Relaxed structures: SrPbMn4O6

In SrPbMn4O6, every Mn atom was replaced by Fe, Ni or Cd. Each began in the structure of SrPbMn4O6, and the atoms and the lattice relaxed within its symmetry.

SrPbCd4O6 (Cmmm), held on the lattice of SrPbMn4O6, relaxed in PBE (VASP):
{"group": "Cmmm", "cell": {"a": 4.024, "b": 11.497, "c": 7.714}, "sites": [["Cd", "8n", 0, 0.3432, 0.3042], ["O", "4l", 0, 0.5, 0.165], ["O", "8n", 0, 0.1519, 0.2608], ["Pb", "2d", 0, 0, 0.5], ["Sr", "2a", 0, 0, 0]]}
